Relaxed structures: Ge9Si7

Biaxial strain was applied to Ge9Si7 in the (100) plane. Positive strain is tensile. Indices refer to the conventional cell of the ordered crystal (Pm). On the hexagonal axes of the simpler crystal in which Si and Ge aren't told apart, (100) is of the type {10-10}. The atoms and the rest of the lattice relaxed, so that the only stress is the imposed one.

Ge9Si7 (Pm), relaxed in PBEsol (GPAW):
{"group": "Pm", "cell": {"a": 6.803, "b": 3.937, "c": 12.902, "beta": 90.02}, "sites": [["Ge", "1a", 0.0043, 0, 0.4063], ["Ge", "1a", 0.671, 0, 0.6557], ["Ge", "1a", 0.671, 0, 0.8472], ["Ge", "1b", 0.1613, 0.5, 0.8477], ["Ge", "1b", 0.1615, 0.5, 0.6561], ["Ge", "1b", 0.4959, 0.5, 0.4022], ["Ge", "1b", 0.499, 0.5, 0.5919], ["Ge", "1b", 0.4993, 0.5, 0.9115], ["Ge", "1b", 0.8349, 0.5, 0.3397], ["Si", "1a", 0.0004, 0, 0.9117], ["Si", "1a", 0.0006, 0, 0.094], ["Si", "1a", 0.0008, 0, 0.5922], ["Si", "1a", 0.3325, 0, 0.3395], ["Si", "1a", 0.3329, 0, 0.1552], ["Si", "1b", 0.4998, 0.5, 0.0975], ["Si", "1b", 0.8347, 0.5, 0.1519]]}

Ge9Si7 (Pm), -2.4% biaxial strain in the (100) plane, relaxed in PBEsol (GPAW):
{"group": "Pm", "cell": {"a": 6.896, "b": 3.843, "c": 12.592, "beta": 90.01}, "sites": [["Ge", "1a", 0.0049, 0, 0.5945], ["Ge", "1a", 0.675, 0, 0.345], ["Ge", "1a", 0.6753, 0, 0.1523], ["Ge", "1b", 0.1653, 0.5, 0.3443], ["Ge", "1b", 0.1655, 0.5, 0.1515], ["Ge", "1b", 0.4962, 0.5, 0.5984], ["Ge", "1b", 0.4984, 0.5, 0.4073], ["Ge", "1b", 0.4991, 0.5, 0.0893], ["Ge", "1b", 0.8308, 0.5, 0.6597], ["Si", "1a", 0.0001, 0, 0.0887], ["Si", "1a", 0.0006, 0, 0.905], ["Si", "1a", 0.0006, 0, 0.4074], ["Si", "1a", 0.3288, 0, 0.6601], ["Si", "1a", 0.3289, 0, 0.8458], ["Si", "1b", 0.4996, 0.5, 0.9017], ["Si", "1b", 0.8309, 0.5, 0.849]]}

Ge9Si7 (Pm), -1.2% biaxial strain in the (100) plane, relaxed in PBEsol (GPAW):
{"group": "Pm", "cell": {"a": 6.846, "b": 3.89, "c": 12.747, "beta": 90.01}, "sites": [["Ge", "1a", 0.0045, 0, 0.4059], ["Ge", "1a", 0.6729, 0, 0.6553], ["Ge", "1a", 0.673, 0, 0.8474], ["Ge", "1b", 0.1633, 0.5, 0.6559], ["Ge", "1b", 0.1634, 0.5, 0.848], ["Ge", "1b", 0.496, 0.5, 0.402], ["Ge", "1b", 0.4988, 0.5, 0.5923], ["Ge", "1b", 0.4993, 0.5, 0.9111], ["Ge", "1b", 0.8329, 0.5, 0.34], ["Si", "1a", 0.0004, 0, 0.9115], ["Si", "1a", 0.0004, 0, 0.0944], ["Si", "1a", 0.0008, 0, 0.5924], ["Si", "1a", 0.3308, 0, 0.3397], ["Si", "1a", 0.331, 0, 0.1547], ["Si", "1b", 0.4996, 0.5, 0.0977], ["Si", "1b", 0.8328, 0.5, 0.1516]]}

Ge9Si7 (Pm), +1.2% biaxial strain in the (100) plane, relaxed in PBEsol (GPAW):
{"group": "Pm", "cell": {"a": 6.763, "b": 3.984, "c": 13.057, "beta": 90.03}, "sites": [["Ge", "1a", 0.0042, 0, 0.4066], ["Ge", "1a", 0.6691, 0, 0.847], ["Ge", "1a", 0.6691, 0, 0.6559], ["Ge", "1b", 0.1595, 0.5, 0.8475], ["Ge", "1b", 0.1597, 0.5, 0.6563], ["Ge", "1b", 0.4959, 0.5, 0.4022], ["Ge", "1b", 0.4991, 0.5, 0.5914], ["Ge", "1b", 0.4994, 0.5, 0.9119], ["Ge", "1b", 0.8369, 0.5, 0.3393], ["Si", "1a", 0.0004, 0, 0.9119], ["Si", "1a", 0.0007, 0, 0.592], ["Si", "1a", 0.0008, 0, 0.0936], ["Si", "1a", 0.334, 0, 0.3392], ["Si", "1a", 0.3345, 0, 0.1555], ["Si", "1b", 0.4999, 0.5, 0.0973], ["Si", "1b", 0.8367, 0.5, 0.1522]]}

Ge9Si7 (Pm), +2.4% biaxial strain in the (100) plane, relaxed in PBEsol (GPAW):
{"group": "Pm", "cell": {"a": 6.719, "b": 4.032, "c": 13.212, "beta": 90.05}, "sites": [["Ge", "1a", 0.0038, 0, 0.5932], ["Ge", "1a", 0.6672, 0, 0.3438], ["Ge", "1a", 0.6676, 0, 0.1532], ["Ge", "1b", 0.1576, 0.5, 0.3433], ["Ge", "1b", 0.158, 0.5, 0.1526], ["Ge", "1b", 0.4955, 0.5, 0.5977], ["Ge", "1b", 0.4994, 0.5, 0.409], ["Ge", "1b", 0.5, 0.5, 0.0875], ["Ge", "1b", 0.839, 0.5, 0.6611], ["Si", "1a", 0.0006, 0, 0.9068], ["Si", "1a", 0.0008, 0, 0.0877], ["Si", "1a", 0.0011, 0, 0.4083], ["Si", "1a", 0.3358, 0, 0.8441], ["Si", "1a", 0.3358, 0, 0.6612], ["Si", "1b", 0.4998, 0.5, 0.9029], ["Si", "1b", 0.8382, 0.5, 0.8475]]}

Ge9Si7 (Pm), +2.4% biaxial strain in the (100) plane, other dimensions held, relaxed in PBEsol (GPAW):
{"group": "Pm", "cell": {"a": 6.803, "b": 4.032, "c": 13.212, "beta": 90.02}, "sites": [["Ge", "1a", 0.0041, 0, 0.4066], ["Ge", "1a", 0.6687, 0, 0.6559], ["Ge", "1a", 0.6689, 0, 0.847], ["Ge", "1b", 0.1591, 0.5, 0.6564], ["Ge", "1b", 0.1592, 0.5, 0.8476], ["Ge", "1b", 0.4957, 0.5, 0.4021], ["Ge", "1b", 0.4992, 0.5, 0.5913], ["Ge", "1b", 0.4998, 0.5, 0.9122], ["Ge", "1b", 0.8374, 0.5, 0.3393], ["Si", "1a", 0.0006, 0, 0.912], ["Si", "1a", 0.0006, 0, 0.0934], ["Si", "1a", 0.0008, 0, 0.5919], ["Si", "1a", 0.3344, 0, 0.3391], ["Si", "1a", 0.3347, 0, 0.1557], ["Si", "1b", 0.4998, 0.5, 0.0973], ["Si", "1b", 0.8369, 0.5, 0.1523]]}
